Relaxed structures: MoRu2Ir2Al4

A uniaxial stress strained MoRu2Ir2Al4 along [0001]. Positive strain is tensile. The atoms and the rest of the lattice relaxed, so that the only stress is the imposed one.

MoRu2Ir2Al4 (P3m1), relaxed in LDA (VASP):
{"group": "P3m1", "cell": {"a": 4.059, "c": 10.357}, "sites": [["Al", "1a", 0, 0, 0.0812], ["Al", "1b", "1/3", "2/3", 0.7533], ["Al", "1c", "2/3", "1/3", 0.4312], ["Al", "1c", "2/3", "1/3", 0.9041], ["Ir", "1b", "1/3", "2/3", 0.9993], ["Ir", "1c", "2/3", "1/3", 0.6632], ["Mo", "1a", 0, 0, 0.3338], ["Ru", "1a", 0, 0, 0.5773], ["Ru", "1b", "1/3", "2/3", 0.2566]]}

MoRu2Ir2Al4 (P3m1), relaxed in SCAN (VASP):
{"group": "P3m1", "cell": {"a": 4.063, "c": 10.349}, "sites": [["Al", "1a", 0, 0, 0.079], ["Al", "1b", "1/3", "2/3", 0.7524], ["Al", "1c", "2/3", "1/3", 0.4321], ["Al", "1c", "2/3", "1/3", 0.9054], ["Ir", "1b", "1/3", "2/3", 0.9986], ["Ir", "1c", "2/3", "1/3", 0.6627], ["Mo", "1a", 0, 0, 0.3337], ["Ru", "1a", 0, 0, 0.5807], ["Ru", "1b", "1/3", "2/3", 0.2554]]}

MoRu2Ir2Al4 (P3m1), -1.5% uniaxial strain along [0001], relaxed in r2SCAN (VASP):
{"group": "P3m1", "cell": {"a": 4.112, "c": 10.322}, "sites": [["Al", "1a", 0, 0, 0.0766], ["Al", "1b", "1/3", "2/3", 0.7532], ["Al", "1c", "2/3", "1/3", 0.4305], ["Al", "1c", "2/3", "1/3", 0.9057], ["Ir", "1b", "1/3", "2/3", 0.9994], ["Ir", "1c", "2/3", "1/3", 0.664], ["Mo", "1a", 0, 0, 0.3337], ["Ru", "1a", 0, 0, 0.5787], ["Ru", "1b", "1/3", "2/3", 0.2581]]}

MoRu2Ir2Al4 (P3m1), -1.5% uniaxial strain along [0001], relaxed in PBEsol (Quantum ESPRESSO):
{"group": "P3m1", "cell": {"a": 4.101, "c": 10.256}, "sites": [["Al", "1a", 0, 0, 0.079], ["Al", "1b", "1/3", "2/3", 0.7512], ["Al", "1c", "2/3", "1/3", 0.4284], ["Al", "1c", "2/3", "1/3", 0.9069], ["Ir", "1b", "1/3", "2/3", 0.9993], ["Ir", "1c", "2/3", "1/3", 0.6633], ["Mo", "1a", 0, 0, 0.3344], ["Ru", "1a", 0, 0, 0.5789], ["Ru", "1b", "1/3", "2/3", 0.2585]]}

MoRu2Ir2Al4 (P3m1), -1.5% uniaxial strain along [0001], relaxed in LDA (VASP):
{"group": "P3m1", "cell": {"a": 4.085, "c": 10.205}, "sites": [["Al", "1a", 0, 0, 0.0794], ["Al", "1b", "1/3", "2/3", 0.7509], ["Al", "1c", "2/3", "1/3", 0.4281], ["Al", "1c", "2/3", "1/3", 0.9071], ["Ir", "1b", "1/3", "2/3", 0.9992], ["Ir", "1c", "2/3", "1/3", 0.6634], ["Mo", "1a", 0, 0, 0.3346], ["Ru", "1a", 0, 0, 0.5791], ["Ru", "1b", "1/3", "2/3", 0.2582]]}

MoRu2Ir2Al4 (P3m1), -1.5% uniaxial strain along [0001], relaxed in SCAN (VASP):
{"group": "P3m1", "cell": {"a": 4.088, "c": 10.197}, "sites": [["Al", "1a", 0, 0, 0.0775], ["Al", "1b", "1/3", "2/3", 0.7502], ["Al", "1c", "2/3", "1/3", 0.4292], ["Al", "1c", "2/3", "1/3", 0.908], ["Ir", "1b", "1/3", "2/3", 0.9987], ["Ir", "1c", "2/3", "1/3", 0.6631], ["Mo", "1a", 0, 0, 0.3345], ["Ru", "1a", 0, 0, 0.5821], ["Ru", "1b", "1/3", "2/3", 0.2568]]}

MoRu2Ir2Al4 (P3m1), +1.5% uniaxial strain along [0001], relaxed in r2SCAN (VASP):
{"group": "P3m1", "cell": {"a": 4.062, "c": 10.637}, "sites": [["Al", "1a", 0, 0, 0.0806], ["Al", "1b", "1/3", "2/3", 0.7566], ["Al", "1c", "2/3", "1/3", 0.4372], ["Al", "1c", "2/3", "1/3", 0.9007], ["Ir", "1b", "1/3", "2/3", 0.9988], ["Ir", "1c", "2/3", "1/3", 0.6644], ["Mo", "1a", 0, 0, 0.3331], ["Ru", "1a", 0, 0, 0.5743], ["Ru", "1b", "1/3", "2/3", 0.2542]]}

MoRu2Ir2Al4 (P3m1), +1.5% uniaxial strain along [0001], relaxed in PBEsol (Quantum ESPRESSO):
{"group": "P3m1", "cell": {"a": 4.05, "c": 10.568}, "sites": [["Al", "1a", 0, 0, 0.0828], ["Al", "1b", "1/3", "2/3", 0.7553], ["Al", "1c", "2/3", "1/3", 0.4348], ["Al", "1c", "2/3", "1/3", 0.9015], ["Ir", "1b", "1/3", "2/3", 0.9991], ["Ir", "1c", "2/3", "1/3", 0.6632], ["Mo", "1a", 0, 0, 0.3333], ["Ru", "1a", 0, 0, 0.5751], ["Ru", "1b", "1/3", "2/3", 0.2549]]}

MoRu2Ir2Al4 (P3m1), +1.5% uniaxial strain along [0001], relaxed in LDA (VASP):
{"group": "P3m1", "cell": {"a": 4.033, "c": 10.516}, "sites": [["Al", "1a", 0, 0, 0.0831], ["Al", "1b", "1/3", "2/3", 0.755], ["Al", "1c", "2/3", "1/3", 0.4345], ["Al", "1c", "2/3", "1/3", 0.9017], ["Ir", "1b", "1/3", "2/3", 0.999], ["Ir", "1c", "2/3", "1/3", 0.6633], ["Mo", "1a", 0, 0, 0.3334], ["Ru", "1a", 0, 0, 0.5752], ["Ru", "1b", "1/3", "2/3", 0.2547]]}

MoRu2Ir2Al4 (P3m1), +1.5% uniaxial strain along [0001], relaxed in SCAN (VASP):
{"group": "P3m1", "cell": {"a": 4.04, "c": 10.508}, "sites": [["Al", "1a", 0, 0, 0.0806], ["Al", "1b", "1/3", "2/3", 0.754], ["Al", "1c", "2/3", "1/3", 0.4352], ["Al", "1c", "2/3", "1/3", 0.9033], ["Ir", "1b", "1/3", "2/3", 0.9982], ["Ir", "1c", "2/3", "1/3", 0.6627], ["Mo", "1a", 0, 0, 0.3331], ["Ru", "1a", 0, 0, 0.5793], ["Ru", "1b", "1/3", "2/3", 0.2536]]}

MoRu2Ir2Al4 (P3m1), +3% uniaxial strain along [0001], relaxed in r2SCAN (VASP):
{"group": "P3m1", "cell": {"a": 4.038, "c": 10.794}, "sites": [["Al", "1a", 0, 0, 0.0826], ["Al", "1b", "1/3", "2/3", 0.7578], ["Al", "1c", "2/3", "1/3", 0.4407], ["Al", "1c", "2/3", "1/3", 0.8987], ["Ir", "1b", "1/3", "2/3", 0.9983], ["Ir", "1c", "2/3", "1/3", 0.6651], ["Mo", "1a", 0, 0, 0.3329], ["Ru", "1a", 0, 0, 0.5719], ["Ru", "1b", "1/3", "2/3", 0.252]]}

MoRu2Ir2Al4 (P3m1), +3% uniaxial strain along [0001], relaxed in PBEsol (Quantum ESPRESSO):
{"group": "P3m1", "cell": {"a": 4.026, "c": 10.724}, "sites": [["Al", "1a", 0, 0, 0.0848], ["Al", "1b", "1/3", "2/3", 0.7566], ["Al", "1c", "2/3", "1/3", 0.4381], ["Al", "1c", "2/3", "1/3", 0.8995], ["Ir", "1b", "1/3", "2/3", 0.9987], ["Ir", "1c", "2/3", "1/3", 0.6636], ["Mo", "1a", 0, 0, 0.3331], ["Ru", "1a", 0, 0, 0.573], ["Ru", "1b", "1/3", "2/3", 0.2527]]}

MoRu2Ir2Al4 (P3m1), +3% uniaxial strain along [0001], relaxed in LDA (VASP):
{"group": "P3m1", "cell": {"a": 4.009, "c": 10.671}, "sites": [["Al", "1a", 0, 0, 0.085], ["Al", "1b", "1/3", "2/3", 0.7564], ["Al", "1c", "2/3", "1/3", 0.4379], ["Al", "1c", "2/3", "1/3", 0.8996], ["Ir", "1b", "1/3", "2/3", 0.9986], ["Ir", "1c", "2/3", "1/3", 0.6638], ["Mo", "1a", 0, 0, 0.3331], ["Ru", "1a", 0, 0, 0.5731], ["Ru", "1b", "1/3", "2/3", 0.2526]]}

MoRu2Ir2Al4 (P3m1), +3% uniaxial strain along [0001], relaxed in SCAN (VASP):
{"group": "P3m1", "cell": {"a": 4.018, "c": 10.663}, "sites": [["Al", "1a", 0, 0, 0.0822], ["Al", "1b", "1/3", "2/3", 0.7553], ["Al", "1c", "2/3", "1/3", 0.4384], ["Al", "1c", "2/3", "1/3", 0.9015], ["Ir", "1b", "1/3", "2/3", 0.9978], ["Ir", "1c", "2/3", "1/3", 0.6629], ["Mo", "1a", 0, 0, 0.3327], ["Ru", "1a", 0, 0, 0.5777], ["Ru", "1b", "1/3", "2/3", 0.2517]]}

MoRu2Ir2Al4 (P3m1), +3% uniaxial strain along [0001], other dimensions held, relaxed in r2SCAN (VASP):
{"group": "P3m1", "cell": {"a": 4.087, "c": 10.794}, "sites": [["Al", "1a", 0, 0, 0.081], ["Al", "1b", "1/3", "2/3", 0.7566], ["Al", "1c", "2/3", "1/3", 0.4393], ["Al", "1c", "2/3", "1/3", 0.8994], ["Ir", "1b", "1/3", "2/3", 0.9985], ["Ir", "1c", "2/3", "1/3", 0.6643], ["Mo", "1a", 0, 0, 0.3333], ["Ru", "1a", 0, 0, 0.5733], ["Ru", "1b", "1/3", "2/3", 0.2544]]}

MoRu2Ir2Al4 (P3m1), +3% uniaxial strain along [0001], other dimensions held, relaxed in PBEsol (Quantum ESPRESSO):
{"group": "P3m1", "cell": {"a": 4.075, "c": 10.724}, "sites": [["Al", "1a", 0, 0, 0.0834], ["Al", "1b", "1/3", "2/3", 0.7553], ["Al", "1c", "2/3", "1/3", 0.4366], ["Al", "1c", "2/3", "1/3", 0.9003], ["Ir", "1b", "1/3", "2/3", 0.9988], ["Ir", "1c", "2/3", "1/3", 0.6629], ["Mo", "1a", 0, 0, 0.3334], ["Ru", "1a", 0, 0, 0.5743], ["Ru", "1b", "1/3", "2/3", 0.2551]]}

MoRu2Ir2Al4 (P3m1), +3% uniaxial strain along [0001], other dimensions held, relaxed in LDA (VASP):
{"group": "P3m1", "cell": {"a": 4.058, "c": 10.671}, "sites": [["Al", "1a", 0, 0, 0.0836], ["Al", "1b", "1/3", "2/3", 0.755], ["Al", "1c", "2/3", "1/3", 0.4363], ["Al", "1c", "2/3", "1/3", 0.9005], ["Ir", "1b", "1/3", "2/3", 0.9987], ["Ir", "1c", "2/3", "1/3", 0.663], ["Mo", "1a", 0, 0, 0.3335], ["Ru", "1a", 0, 0, 0.5745], ["Ru", "1b", "1/3", "2/3", 0.2549]]}

MoRu2Ir2Al4 (P3m1), +3% uniaxial strain along [0001], other dimensions held, relaxed in SCAN (VASP):
{"group": "P3m1", "cell": {"a": 4.063, "c": 10.663}, "sites": [["Al", "1a", 0, 0, 0.0807], ["Al", "1b", "1/3", "2/3", 0.7541], ["Al", "1c", "2/3", "1/3", 0.4371], ["Al", "1c", "2/3", "1/3", 0.9024], ["Ir", "1b", "1/3", "2/3", 0.9978], ["Ir", "1c", "2/3", "1/3", 0.6624], ["Mo", "1a", 0, 0, 0.3328], ["Ru", "1a", 0, 0, 0.5789], ["Ru", "1b", "1/3", "2/3", 0.2537]]}
